Ti2Ge3C5 (R3m)

Ti2Ge3C5 was built from Ti2Si3C5 (R3m; itself made from SiC by substitution) by replacing Si by Ge.

Our DFT code relaxed the cell in r2SCAN, with our DFT code's soft PAW datasets, plane waves to 500 eV, Gaussian smearing of 0.02 eV. That geometry also served for the hybrid HSE06 (our DFT code).

Computing times, on virtual CPUs of a shared Intel Xeon server
Method | k-points | One run
r2SCAN (our DFT code) | 9×9×9 | 3.5 min on 1 CPU
SCAN+rVV10 (VASP) | 9×9×9 | not given
HSE06 (our DFT code) | 5×5×5 | 93 s on 2 CPUs
DD-RSH-CAM (our DFT code) | 5×5×5 | 2.8 min on 2 CPUs
PBEsol+DMFT (w2dynamics) | 12×12×12 | not given
One run is the wall time to compute the 10-atom cell from scratch, at fixed geometry with those k-points, plus any analysis of its bands, orbitals and charges, which differs between methods. One run of DD-RSH-CAM (our DFT code) leaves out the run for its permittivity. DMFT's k-points and times are for primitive cells, which can have fewer atoms, and one run covers its bands and all the iterations of its loop.

The formation energy's elemental references include diamond-cubic C. For the thermal conductivity, force constants were fitted to randomly displaced supercells, with k-meshes of their own, for the phonons' Boltzmann equation with three-phonon, four-phonon and isotope scattering. The crystal is perfect, ordered and at its 0 K volume, and conduction and scattering by electrons are left out. With r2SCAN or PBEsol, half of about 90 measured crystals came within a fifth and nine in ten within a factor of 2, not counting the softest and most anharmonic, for which no value is given. A learned potential lacks long-range dipole forces, and is typically 10 to 25% from DFT.

Property | Method and value
Band gap (eV) | r2SCAN gives 1.00, HSE06 gives 1.45
Formation energy (eV/atom) | r2SCAN gives 0.064
Volume per atom (Å³) | r2SCAN gives 12.40
Mean lattice thermal conductivity at 300 K (W/(m K)) | r2SCAN gives 92.5

In r2SCAN the gap is indirect; the valence edge is mainly C p; the conduction edge is mainly Ti d. The machine-learned potential PET-OMAD-S disagrees on the formation energy, giving 0.196 eV/atom. Dynamical mean-field theory (PBEsol+DMFT in w2dynamics; U = 3.7 eV and J = 0.57 eV on Ti d) describes the paramagnet at 600 K. Such results depend on U and J, and a gap is typically 0.6 eV off. The paramagnet is an insulator, whose states are 14% Ti d just below the gap and 79% just above. It has a gap of about 0.8 eV and no large unscreened d moment.

At 0 K, r2SCAN finds no imaginary vibration at the zone centre. In r2SCAN it is unstable against its elements.

Trigonal, R3m (No. 160, hexagonal axes), with a = 3.270 Å, c = 40.181 Å
C 3a (0, 0, 0.1327), 3a (0, 0, 0.4008), 3a (0, 0, 0.6002), 3a (0, 0, 0.8652), 3a (0, 0, 0.0016)
Ge 3a (0, 0, 0.0833), 3a (0, 0, 0.3507), 3a (0, 0, 0.8158)
Ti 3a (0, 0, 0.5496), 3a (0, 0, 0.9501)